Relaxed structures: CuGaW2O8

Biaxial strain was applied to CuGaW2O8 in the (010) plane. Positive strain is tensile. Indices refer to the conventional cell of the ordered crystal (P2). The atoms and the rest of the lattice relaxed, so that the only stress is the imposed one.

CuGaW2O8 (P2), +0.5% biaxial strain in the (010) plane, relaxed in PBE (VASP):
{"group": "P2", "cell": {"a": 4.692, "b": 5.7, "c": 5.017, "beta": 90.88}, "sites": [["Cu", "1d", 0.5, 0.6748, 0.5], ["Ga", "1c", 0.5, 0.337, 0], ["O", "2e", 0.2039, 0.8941, 0.683], ["O", "2e", 0.2317, 0.1181, 0.1792], ["O", "2e", 0.2587, 0.368, 0.6654], ["O", "2e", 0.2626, 0.617, 0.1405], ["W", "1a", 0, 0.821, 0], ["W", "1b", 0, 0.1729, 0.5]]}

CuGaW2O8 (P2), +1% biaxial strain in the (010) plane, relaxed in PBE (VASP):
{"group": "P2", "cell": {"a": 4.715, "b": 5.672, "c": 5.042, "beta": 90.88}, "sites": [["Cu", "1d", 0.5, 0.6746, 0.5], ["Ga", "1c", 0.5, 0.337, 0], ["O", "2e", 0.2023, 0.8932, 0.6832], ["O", "2e", 0.2308, 0.1188, 0.1794], ["O", "2e", 0.2588, 0.368, 0.6647], ["O", "2e", 0.2627, 0.617, 0.139], ["W", "1a", 0, 0.8213, 0], ["W", "1b", 0, 0.1731, 0.5]]}

CuGaW2O8 (P2), +1.5% biaxial strain in the (010) plane, relaxed in PBE (VASP):
{"group": "P2", "cell": {"a": 4.738, "b": 5.645, "c": 5.067, "beta": 90.88}, "sites": [["Cu", "1d", 0.5, 0.6744, 0.5], ["Ga", "1c", 0.5, 0.337, 0], ["O", "2e", 0.2007, 0.8924, 0.6835], ["O", "2e", 0.2298, 0.1195, 0.1795], ["O", "2e", 0.2589, 0.368, 0.6639], ["O", "2e", 0.2627, 0.617, 0.1376], ["W", "1a", 0, 0.8216, 0], ["W", "1b", 0, 0.1733, 0.5]]}

CuGaW2O8 (P2), +1.5% biaxial strain in the (010) plane, other dimensions held, relaxed in PBE (VASP):
{"group": "P2", "cell": {"a": 4.738, "b": 5.728, "c": 5.067, "beta": 90.88}, "sites": [["Cu", "1d", 0.5, 0.6757, 0.5], ["Ga", "1c", 0.5, 0.3362, 0], ["O", "2e", 0.1997, 0.8937, 0.684], ["O", "2e", 0.23, 0.1197, 0.1801], ["O", "2e", 0.258, 0.3653, 0.6645], ["O", "2e", 0.2623, 0.6186, 0.1373], ["W", "1a", 0, 0.8211, 0], ["W", "1b", 0, 0.1725, 0.5]]}
